Relaxed structures: Sc3PbC

In Sc3PbC, every Pb atom was replaced by Al or Sn. Each began in the structure of Sc3PbC, and the atoms and the lattice relaxed within its symmetry.

Sc3PbC (Pm-3m), relaxed in MS2 (VASP):
{"group": "Pm-3m", "cell": {"a": 4.553}, "sites": [["C", "1b", 0.5, 0.5, 0.5], ["Pb", "1a", 0, 0, 0], ["Sc", "3c", 0, 0.5, 0.5]]}

Sc3AlC (Pm-3m), relaxed in MS2 (VASP):
{"group": "Pm-3m", "cell": {"a": 4.512}, "sites": [["Al", "1a", 0, 0, 0], ["C", "1b", 0.5, 0.5, 0.5], ["Sc", "3c", 0, 0.5, 0.5]]}

Sc3SnC (Pm-3m), relaxed in MS2 (VASP):
{"group": "Pm-3m", "cell": {"a": 4.528}, "sites": [["C", "1b", 0.5, 0.5, 0.5], ["Sc", "3c", 0, 0.5, 0.5], ["Sn", "1a", 0, 0, 0]]}

Sc3AlC (Pm-3m), held on the lattice of Sc3PbC, relaxed in PBEsol (VASP):
{"group": "Pm-3m", "cell": {"a": 4.51}, "sites": [["Al", "1a", 0, 0, 0], ["C", "1b", 0.5, 0.5, 0.5], ["Sc", "3c", 0, 0.5, 0.5]]}

Sc3AlC (Pm-3m), held on the lattice of Sc3PbC, relaxed in LDA (Quantum ESPRESSO):
{"group": "Pm-3m", "cell": {"a": 4.459}, "sites": [["Al", "1a", 0, 0, 0], ["C", "1b", 0.5, 0.5, 0.5], ["Sc", "3c", 0, 0.5, 0.5]]}

Sc3AlC (Pm-3m), held on the lattice of Sc3PbC, relaxed in MS2 (VASP):
{"group": "Pm-3m", "cell": {"a": 4.553}, "sites": [["Al", "1a", 0, 0, 0], ["C", "1b", 0.5, 0.5, 0.5], ["Sc", "3c", 0, 0.5, 0.5]]}
